Ba3GeS4 (Pm-3m)

Ba3GeS4 was derived from Ba3SnS4 (Pm-3m) by replacing Sn by Ge.

Method
GPAW relaxed the cell in PBEsol, with GPAW's PBE PAW data sets, plane waves to 550 eV, Gaussian smearing of 0.02 eV. That geometry also served for the hybrid B3LYP (PySCF). A copy was also relaxed with the machine-learned potential MACE-MPA-0 and PBE (Quantum ESPRESSO).

Computing times, on virtual CPUs of a shared server
Method | k-points | One run
PBEsol (GPAW) | 4×4×4 | 59 s on 2 CPUs
PBE (Quantum ESPRESSO) | 4×4×4 | not given
B3LYP (PySCF) | 2×2×2 | not given
MACE-MPA-0 | n/a | under 1 s on 1 CPU
One run is the wall time to compute the 8-atom cell from scratch, at fixed geometry with those k-points, plus any analysis of its bands, orbitals and charges, which differs between methods.

A machine-learned potential finds that this structure, once disturbed, distorts and gains at least 160 meV per atom. The formation energy's elemental references include the S8 molecule.

Structure
data_Ba3GeS4
_symmetry_space_group_name_H-M 'Pm-3m'
_symmetry_Int_Tables_number 221
_cell_length_a 6.181
_cell_length_b 6.181
_cell_length_c 6.181
_cell_angle_alpha 90
_cell_angle_beta 90
_cell_angle_gamma 90
loop_
_atom_site_label
_atom_site_fract_x
_atom_site_fract_y
_atom_site_fract_z
S1 0 0 0
S2 0 0.5 0.5
Ge1 0.5 0.5 0.5
Ba1 0 0 0.5

Ba has 6 S at 3.09 Å; Ge has 6 S at 3.09 Å.

Properties
Property | Method and value
Band gap (eV) | PBEsol gives 1.18, B3LYP gives 2.20, PBE gives 1.24
Formation energy (eV/atom) | PBEsol gives −1.521, MACE-MPA-0 gives −1.486
Volume per atom (Å³) | PBEsol gives 29.51, MACE-MPA-0 gives 30.93, PBE gives 30.60
Bulk modulus (GPa) | PBEsol gives 49, MACE-MPA-0 gives 46
Harmonic-mean electron mass (m_e) | PBEsol gives 0.209
Harmonic-mean hole mass (m_e) | PBEsol gives 0.54

In PBEsol the gap is indirect; the valence edge is mainly S p; the conduction edge is mainly Ge p.

Stability
At 0 K, PBEsol finds it unstable, with imaginary vibration at the zone centre (down to 214i cm⁻¹).